Relaxed structures: Mg3SSeTe

Films of Mg3SSeTe with (100) faces were cut to different thicknesses. Each has the bulk's composition, and bare surfaces. Indices refer to the conventional cell of the ordered crystal (Imm2). On the tetragonal axes of the simpler crystal in which S and Se aren't told apart, (100) is of the type {100}. The in-plane lattice was held at the bulk's, and all atoms relaxed.

The (100) surface of Mg3SSeTe (Imm2), 4.3 Å film, relaxed in PBEsol (VASP):
12
Lattice="4.2778 0 0 0 17.7301 0 0 0 15.136" pbc="T T F"
Te 0 8.231 5.13
Mg 0 5.701 6.116
Se 0 1.125 6.277
Mg 2.139 2.413 6.552
S 2.139 4.776 6.668
Mg 2.139 8.782 6.681
S 0 13.641 8.468
Mg 0 17.647 8.455
Mg 0 11.278 8.584
Se 2.139 9.99 8.859
Mg 2.139 14.566 9.02
Te 2.139 17.096 10.006

The (100) surface of Mg3SSeTe (Imm2), 6.4 Å film, relaxed in PBEsol (VASP):
18
Lattice="4.2778 0 0 0 17.7301 0 0 0 17.2719" pbc="T T F"
Te 0 7.248 6.159
Se 0 1.739 6.419
S 0 13.232 6.534
Mg 2.139 14.296 6.828
Mg 2.139 2.952 6.902
Mg 2.139 8.712 6.852
Mg 0 0.432 8.636
S 2.139 4.643 8.636
Mg 0 5.932 8.636
Se 2.139 10.525 8.636
Mg 0 12.005 8.636
Te 2.139 16.381 8.636
Mg 2.139 2.952 10.37
Mg 2.139 8.712 10.419
Mg 2.139 14.296 10.444
S 0 13.232 10.738
Se 0 1.739 10.853
Te 0 7.248 11.113

The (100) surface of Mg3SSeTe (Imm2), 8.5 Å film, relaxed in PBEsol (VASP):
24
Lattice="4.2778 0 0 0 17.7301 0 0 0 19.4079" pbc="T T F"
Se 0 2.002 6.305
Te 0 7.183 6.315
S 0 13.067 6.441
Mg 2.139 14.111 6.761
Mg 2.139 3.087 7.047
Mg 2.139 8.534 7.251
Mg 0 0.365 8.237
Te 2.139 16.344 8.371
Mg 0 11.904 8.55
Mg 0 5.846 8.725
S 2.139 4.591 8.932
Se 2.139 10.482 8.865
Se 0 1.617 10.543
S 0 13.456 10.476
Mg 2.139 14.711 10.683
Mg 2.139 3.039 10.858
Te 0 7.479 11.037
Mg 2.139 9.23 11.171
Mg 0 17.399 12.157
Mg 0 11.953 12.361
Mg 0 5.246 12.647
S 2.139 4.202 12.967
Se 2.139 10.867 13.103
Te 2.139 16.048 13.093

The (100) surface of Mg3SSeTe (Imm2), 10.7 Å film, relaxed in PBEsol (VASP):
30
Lattice="4.2778 0 0 0 17.7301 0 0 0 21.5439" pbc="T T F"
Te 0 7.227 6.126
Se 0 1.693 6.437
S 0 13.165 6.533
Mg 2.139 14.193 6.808
Mg 2.139 2.834 7.036
Mg 2.139 8.595 7.032
Mg 0 5.794 8.486
Mg 0 0.304 8.575
Se 2.139 10.556 8.647
Te 2.139 16.295 8.556
S 2.139 4.548 8.725
Mg 0 11.999 8.652
Se 0 1.714 10.772
Mg 2.139 3.193 10.772
Te 0 7.415 10.772
Mg 2.139 9.141 10.772
S 0 13.3 10.772
Mg 2.139 14.62 10.772
S 2.139 4.548 12.818
Se 2.139 10.556 12.897
Mg 0 11.999 12.892
Mg 0 0.304 12.969
Te 2.139 16.295 12.988
Mg 0 5.794 13.058
Mg 2.139 2.834 14.507
Mg 2.139 8.595 14.512
Mg 2.139 14.193 14.735
S 0 13.165 15.011
Se 0 1.693 15.107
Te 0 7.227 15.418
